Relaxed structures: PbSnSSe

Shear strain was applied to PbSnSSe between [100] and [010]. The strain is the decrease of the right angle between them, in hundredths of a radian. Indices refer to the conventional cell of the ordered crystal (Pmm2). On the tetragonal axes of the simpler crystal in which S and Se aren't told apart, [010] is of the type <001> and [100] is of the type <100>. Only the atoms relaxed in the strained cells.

PbSnSSe (Pmm2), unstable to distortion according to a learned potential, relaxed in PBE (GPAW):
{"group": "Pmm2", "cell": {"a": 4.256, "b": 6.037, "c": 4.3}, "sites": [["Pb", "1d", 0.5, 0.5, 0.7204], ["S", "1b", 0, 0.5, 0.2596], ["Se", "1c", 0.5, 0, 0.782], ["Sn", "1a", 0, 0, 0.238]]}

PbSnSSe (Pmm2), +1.2% shear strain between [100] and [010], relaxed in PBE (GPAW):
{"group": "P2", "cell": {"a": 4.256, "b": 4.3, "c": 6.038, "beta": 90.69}, "sites": [["Pb", "1d", 0.5, 0.7204, 0.5], ["S", "1b", 0, 0.2598, 0.5], ["Se", "1c", 0.5, 0.782, 0], ["Sn", "1a", 0, 0.2379, 0]]}

PbSnSSe (Pmm2), +2.4% shear strain between [100] and [010], relaxed in PBE (GPAW):
{"group": "P2", "cell": {"a": 4.256, "b": 4.3, "c": 6.038, "beta": 91.38}, "sites": [["Pb", "1d", 0.5, 0.7204, 0.5], ["S", "1b", 0, 0.2597, 0.5], ["Se", "1c", 0.5, 0.7819, 0], ["Sn", "1a", 0, 0.2379, 0]]}

PbSnSSe (Pmm2), +3.6% shear strain between [100] and [010], relaxed in PBE (GPAW):
{"group": "P2", "cell": {"a": 4.257, "b": 4.3, "c": 6.038, "beta": 92.06}, "sites": [["Pb", "1d", 0.5, 0.7204, 0.5], ["S", "1b", 0, 0.2597, 0.5], ["Se", "1c", 0.5, 0.7819, 0], ["Sn", "1a", 0, 0.238, 0]]}
